Relaxed structures: HfSiC2

In HfSiC2, one C atom in 14 (next to 1 Hf and 3 Si) was replaced by N, P or As. All runs used one cell of 28 atoms, in which the atoms and the lattice relaxed.

HfSiC2 (R3m), relaxed in LDA (VASP):
{"group": "R3m", "cell": {"a": 3.26, "c": 16.61}, "sites": [["C", "3a", 0, 0, 0.0106], ["C", "3a", 0, 0, 0.4916], ["Hf", "3a", 0, 0, 0.6237], ["Si", "3a", 0, 0, 0.124]]}

N substituting for C (next to 1 Hf and 3 Si) in HfSiC2 (R3m), 1 in 14, relaxed in LDA (VASP):
{"group": "R3", "cell": {"a": 8.568, "c": 16.703}, "sites": [["C", "3a", 0, 0, 0.7264], ["C", "9b", 0.0479, 0.2342, 0.3916], ["C", "9b", 0.0496, 0.2415, 0.8729], ["C", "9b", 0.143, 0.7174, 0.2063], ["C", "9b", 0.1443, 0.7148, 0.7263], ["Hf", "3a", 0, 0, 0.3336], ["Hf", "9b", 0.0485, 0.2393, 0.0054], ["Hf", "9b", 0.1423, 0.7134, 0.3388], ["N", "3a", 0, 0, 0.2024], ["Si", "3a", 0, 0, 0.839], ["Si", "9b", 0.0486, 0.2384, 0.5046], ["Si", "9b", 0.1412, 0.7143, 0.8369]]}

P substituting for C (next to 1 Hf and 3 Si) in HfSiC2 (R3m), 1 in 14, relaxed in LDA (VASP):
{"group": "R3", "cell": {"a": 8.716, "c": 16.829}, "sites": [["C", "3a", 0, 0, 0.2773], ["C", "9b", 0.0388, 0.8082, 0.4621], ["C", "9b", 0.0467, 0.8049, 0.9442], ["C", "9b", 0.1313, 0.4179, 0.2723], ["C", "9b", 0.1473, 0.4348, 0.7946], ["Hf", "3a", 0, 0, 0.6394], ["Hf", "9b", 0.0516, 0.8124, 0.3302], ["Hf", "9b", 0.1432, 0.4296, 0.6622], ["P", "3a", 0, 0, 0.7876], ["Si", "3a", 0, 0, 0.1643], ["Si", "9b", 0.0543, 0.7823, 0.8339], ["Si", "9b", 0.1369, 0.4272, 0.1609]]}

As substituting for C (next to 1 Hf and 3 Si) in HfSiC2 (R3m), 1 in 14, spin-polarized, relaxed in LDA (VASP):
{"group": "R3", "cell": {"a": 8.758, "c": 16.701}, "sites": [["As", "3a", 0, 0, 0.7731], ["C", "3a", 0, 0, 0.2803], ["C", "9b", 0.0372, 0.8114, 0.4671], ["C", "9b", 0.0447, 0.8034, 0.9452], ["C", "9b", 0.1242, 0.4067, 0.2736], ["C", "9b", 0.1518, 0.4367, 0.7956], ["Hf", "3a", 0, 0, 0.6097], ["Hf", "9b", 0.05, 0.8116, 0.333], ["Hf", "9b", 0.1432, 0.431, 0.6629], ["Si", "3a", 0, 0, 0.1669], ["Si", "9b", 0.0527, 0.78, 0.8351], ["Si", "9b", 0.1298, 0.4186, 0.161]]}
